Monoclinic TaNb5Sb6 from first principles

This crystal was modelled from TaNb5P6 (Cm; itself made from NbP by substitution) by replacing P by Sb.

VASP relaxed the cell in r2SCAN, with PBE PAW potentials (Nb_sv, Sb, Ta_pv), a 520 eV cutoff, Gaussian smearing of 0.02 eV. A copy was also relaxed with LDA (VASP) and the machine-learned potential PET-MAD-S 1.6.

Computing times, on virtual CPUs of a shared server
Method | k-points | One run
r2SCAN (VASP) | 7×7×2 | not given
r2SCAN (GPAW) | 7×7×2 | 49 min on 8 CPUs
LDA (VASP) | 7×7×2 | not given
PET-MAD-S 1.6 | n/a | under 1 s on 1 CPU
One run is the wall time to compute the 12-atom cell from scratch, at fixed geometry with those k-points, plus any analysis of its bands, orbitals and charges, which differs between methods.

The crystal is monoclinic (Cm). Its primitive cell in POSCAR format:
TaNb5Sb6
1.0
0 -3.7179 0
-6.4056 1.8589 0.0754
3.1369 0 -10.7462
Sb Nb Ta
6 5 1
Direct
0.0816 0.1632 0.0271
0.8316 0.6633 0.1106
0.0813 0.1627 0.3603
0.8312 0.6624 0.444
0.0811 0.1621 0.6939
0.8309 0.6618 0.7768
0.2511 0.5022 0.2506
0.5016 0.0033 0.5002
0.2507 0.5014 0.5835
0.5014 0.0028 0.8342
0.2513 0.5025 0.917
0.5019 0.0038 0.1671

Ta has 6 Sb at 2.79 to 2.81 Å; Nb has 6 Sb at 2.79 to 2.81 Å.

Formation energy (eV/atom): r2SCAN gives −0.190, LDA gives −0.193, PET-MAD-S 1.6 gives −0.164
Volume per atom (Å³): r2SCAN gives 21.25, LDA gives 20.40, PET-MAD-S 1.6 gives 21.38
Bulk modulus (GPa): PET-MAD-S 1.6 gives 115

It has no band gap in r2SCAN.

At 0 K, PET-MAD-S 1.6 finds no imaginary vibration in a supercell of 48 atoms.